Crystal record: Mg5ZnS2Se3Te (Pm)

Mg5ZnS2Se3Te was derived from Zn6S2Se3Te (Pm; itself made from Zn2SSe by substitution) by replacing 83.3% of the Zn by Mg in an ordered pattern.

Method
Structure relaxed by r2SCAN in the program VASP. Also run on that structure: the hybrid HSE06@PBE (GPAW). Relaxed separately: PBEsol (VASP).

Computing times, on virtual CPUs of a shared Intel Xeon server
Method | k-points | One run
r2SCAN (VASP) | 4×7×3 | not given
PBEsol (VASP) | 4×7×3 | not given
LAK (VASP) | 4×7×3 | not given
HSE06@PBE (GPAW) | 2×4×2 | 3.5 min on 4 CPUs
One run is the wall time to compute the 12-atom cell from scratch, at fixed geometry with those k-points, plus any analysis of its bands, orbitals and charges, which differs between methods.

Spin-orbit coupling is left out of the properties listed below, though the crystal holds Te. The formation energy's elemental references include the S8 molecule.

Structure
The crystal is monoclinic (Pm). Its primitive cell in extended XYZ format, in Å:
12
Lattice="-7.2149 0 -0.0173 0 4.1559 0 -0.0132 0 -10.1815" pbc="T T T"
S -3.715 2.078 -5.061
S -5.969 2.078 -1.783
Mg -3.767 2.078 -7.523
Mg -7.077 0 -7.456
Mg -2.508 0 -4.356
Mg -1.131 2.078 -1.087
Mg -4.877 0 -0.953
Zn -5.925 2.078 -4.139
Se -4.81 0 -8.547
Se -7.126 0 -4.903
Se -2.448 0 -1.814
Te -1.225 2.078 -8.499

Properties
Method | Band gap (eV) | Formation energy (eV/atom) | Volume per atom (Å³) | Harmonic-mean electron mass (m_e)
r2SCAN | 2.11 | −1.318 | 25.44 | 0.225
HSE06@PBE | 2.34 | n/a | n/a | n/a
PBEsol | 1.43 | −1.087 | 25.28 | 0.189

In r2SCAN the gap is direct; the valence edge is mainly Te p.

Stability
At 0 K, the machine-learned potential MACE-MPA-0 finds no imaginary vibration in a supercell of 24 atoms. Its r2SCAN energy of mixing from Zn6S2Se3Te and Mg6S2Se3Te in the Pm structure is +15 meV/atom.